Magnetic moments of Cs2V2Sb2O7 (P-3m1)

The starting structure is that of Rb2Sb2Al2O7 (P-3m1), with Al replaced by V, and Rb replaced by Cs.

Method
VASP relaxed the atoms and the lattice in PBE+U, with PBE PAW potentials (O, V_pv, Sb, Cs_sv), a 520 eV cutoff, Gaussian smearing of 0.05 eV, U = 3.25 eV on V d and 4×3×2 k-points along the computed cell's own vectors. r2SCAN was run once at that geometry, with no U, from the same starting spins. The spins are collinear and spin–orbit coupling is left out, so no moment has an orbital part. An atom's moment is the part within a sphere round it, so the atoms' moments needn't add up to the cell's. In a test, such moments on V to Ni lay typically 0.2 to 0.4 μB from measured ordered moments. In a test, a search of spin orders like the one below ended with antiparallel spins for three in four known antiferromagnets, and with parallel ones for seven in eight ferromagnets.

Computing times, on virtual CPUs of a shared Intel Xeon server
Method | k-points | Work | Runs | Total CPU time
PBE+U (VASP) | 4×3×2 | 1 cell of 26 atoms, relaxed | 9 | 6.1 h
r2SCAN (VASP) | 4×3×2 | 1 cell of 26 atoms, fixed geometry | 1 | 95 min
A total includes any relaxation, mostly from another method's geometry, and further runs for band edges, spin states, other properties or references, whose cells and meshes can differ.

The PBE+U formation energy is against the pure elements, each relaxed by the same method but with no U on V. It includes the fitted corrections of Wang et al. (2021) that the Materials Project uses: −0.687 eV for each O and −1.700 eV for each V. In a test on known compounds, such values lay typically 0.05 eV per atom from measured enthalpies, and over 0.18 in one case of ten. It doesn't show whether the crystal is stable against other compounds.

Results
Net spin moment of the 26-atom cell: PBE+U gives 0.00 μB, r2SCAN gives 0.00 μB
Formation energy: PBE+U gives −2.091 eV/atom
Volume: PBE+U gives 22.52 Å³ per atom

In PBE+U the state given has antiparallel spins that cancel, and a gap at the computed k-points. Its spins started with sizes of 3 μB on V. The cell was doubled to hold this order. The crystal was first relaxed from a start with parallel spins, and two other patterns of signs were then tried at that geometry. The lower lay 21 meV per atom of V below the first state, so it was relaxed in its turn and is the one given. The first had parallel spins, with a net moment of 8.00 μB for this cell. An order that wasn't tried may lie lower. The relaxation kept the symmetry of the atoms and their starting spins. Any distortions of under 0.02 Å were then averaged out.

Structure
The crystal is trigonal (P-3m1). Its 26-atom cell in fractional coordinates:
a, b, c = 6.073, 9.168, 10.518 Å; α, β, γ = 90°, 90°, 90°
O 0.7387 0.276 0.9129
O 0.2387 0.724 0.5871
O 0.2613 0.276 0.9129
O 0.5 0.276 0.6742
O 0.7613 0.724 0.5871
O 0 0 0
O 0 0.724 0.8258
O 0.2387 0.276 0.4129
O 0.7387 0.724 0.0871
O 0.7613 0.276 0.4129
O 0 0.276 0.1742
O 0.2613 0.724 0.0871
O 0.5 0 0.5
O 0.5 0.724 0.3258
V 0 0.2033 0
V 0 0.7967 0
V 0.5 0.2033 0.5
V 0.5 0.7967 0.5
Sb 0 0.8401 0.6667
Sb 0.5 0.1599 0.8333
Sb 0.5 0.8401 0.1667
Sb 0 0.1599 0.3333
Cs 0.5 0.5992 0.8333
Cs 0 0.4008 0.6667
Cs 0 0.5992 0.3333
Cs 0.5 0.4008 0.1667

Spin moments in μB, in the same order of atoms:
PBE+U: 0.00 0.00 0.00 0.01 0.00 0.00 0.01 0.00 0.00 0.00 −0.01 0.00 0.00 −0.01 1.83 −1.83 −1.83 1.83 0.01 0.01 −0.01 −0.01 0.00 0.00 0.00 0.00
r2SCAN: 0.00 0.00 0.00 0.00 0.00 0.00 0.00 0.00 0.00 0.00 0.00 0.00 0.00 0.00 1.74 −1.74 −1.74 1.74 0.01 0.01 −0.01 −0.01 0.00 0.00 0.00 0.00